Computed properties of BeZn7Te8 (Amm2)

The starting structure is that of ZnTe (F-43m), with 1/8 of the Zn replaced by Be in one ordered arrangement.

How was it computed?
We optimised the atoms and lattice with plane-wave r2SCAN in our DFT code, keeping the symmetry. For comparison we relaxed it with PBEsol (our DFT code), the machine-learned potential MACE-MPA-0 and the hybrid HSE06 (our DFT code).

Computing times, on virtual CPUs of a shared AMD EPYC server
Method | k-points | One run
r2SCAN (our DFT code) | 3×4×4 | 75 s on 2 CPUs
r2SCAN (VASP) | 3×4×4 | not given
PBEsol (our DFT code) | 3×4×4 | 64 s on 1 CPU
SCAN+rVV10 (VASP) | 3×4×4 | not given
r2SCAN+SOC (our DFT code) | 3×4×4 | 94 s on 4 CPUs
HSE06 (our DFT code) | 2×2×2 | 41 s on 2 CPUs
MACE-MPA-0 | n/a | under 1 s on 1 CPU
One run is the wall time to compute the 16-atom cell from scratch, at fixed geometry with those k-points, plus any analysis of its bands, orbitals and charges, which differs between methods. Semilocal runs correct the energies, forces and stresses of HSE06 (our DFT code) for a coarse k-mesh, and a single run's time leaves them out.

Where are the atoms?
data_BeZn7Te8
_symmetry_space_group_name_H-M 'Amm2'
_symmetry_Int_Tables_number 38
_cell_length_a 8.571
_cell_length_b 8.567
_cell_length_c 12.104
_cell_angle_alpha 90
_cell_angle_beta 90
_cell_angle_gamma 90
loop_
_atom_site_label
_atom_site_fract_x
_atom_site_fract_y
_atom_site_fract_z
Be1 0.5 0 0.7491
Zn1 0.2549 0.2492 0.4999
Zn2 0 0 0.7499
Zn3 0.5 0 0.2504
Zn4 0 0 0.2506
Te1 0 0.2487 0.3774
Te2 0.263 0 0.6301
Te3 0.5 0.2619 0.3676
Te4 0.25 0 0.1251

Be has 4 Te at 2.49 Å; Zn has 4 Te at 2.63 to 2.68 Å.

What does the calculation predict?
Formation energy (eV/atom): r2SCAN gives −0.545, PBEsol gives −0.388, MACE-MPA-0 gives −0.475, HSE06 gives −0.596
Bulk modulus (GPa): PBEsol gives 51, MACE-MPA-0 gives 48
Shear modulus (GPa): PBEsol gives 26, MACE-MPA-0 gives 22

What is known of its stability?
At 0 K, PBEsol finds no imaginary vibration at the zone centre.